Crystal record: ScGa2Al3N6 (Cm)

ScGa2Al3N6 was modelled from InGa2Al3N6 (Cm; itself made from GaN by substitution) by replacing In by Sc.

Method
ABINIT relaxed the cell in PBEsol, with PseudoDojo v0.4.1 norm-conserving pseudopotentials, a 42 Ha cutoff and 0.02 eV Gaussian smearing. That geometry also served for G0W0@PBE (VASP). A copy was also relaxed with the machine-learned potential MACE-MPA-0.

Computing times, on virtual CPUs of a shared server
Method | k-points | One run
PBEsol (ABINIT) | 5×5×5 | 5.9 min on 16 CPUs
SCAN (VASP) | 5×5×5 | not given
G0W0@PBE (VASP) | 2×2×2 | not given
MACE-MPA-0 | n/a | under 1 s on 1 CPU
One run is the wall time to compute the 12-atom cell from scratch, at fixed geometry with those k-points, plus any analysis of its bands, orbitals and charges, which differs between methods.

The G0W0@PBE gap is rough, as its k-mesh is coarse.

Properties
Property | PBEsol | G0W0@PBE | MACE-MPA-0
Band gap (eV) | 3.13 | 4.43 | n/a
Formation energy (eV/atom) | −1.243 | n/a | −1.172
Volume per atom (Å³) | 11.31 | n/a | 11.55
Bulk modulus (GPa) | n/a | n/a | 163

In PBEsol the gap is direct; the valence edge is mainly N p; the conduction edge is mainly N s and Ga s.

Stability
At 0 K, MACE-MPA-0 finds no imaginary vibration in a supercell of 24 atoms.

Structure
data_ScGa2Al3N6
_symmetry_space_group_name_H-M 'Cm'
_symmetry_Int_Tables_number 8
_cell_length_a 5.565
_cell_length_b 9.623
_cell_length_c 5.069
_cell_angle_alpha 90
_cell_angle_beta 90.07
_cell_angle_gamma 90
loop_
_atom_site_label
_atom_site_fract_x
_atom_site_fract_y
_atom_site_fract_z
N1 0.3478 0.3197 0.8827
N2 0.17 0.1628 0.3706
N3 0.3061 0 0.8714
N4 0.6576 0 0.404
Al1 0.168 0.1656 0.9954
Al2 0.3248 0 0.4988
Ga1 0.3373 0.3292 0.4976
Sc1 0.6654 0 0.9832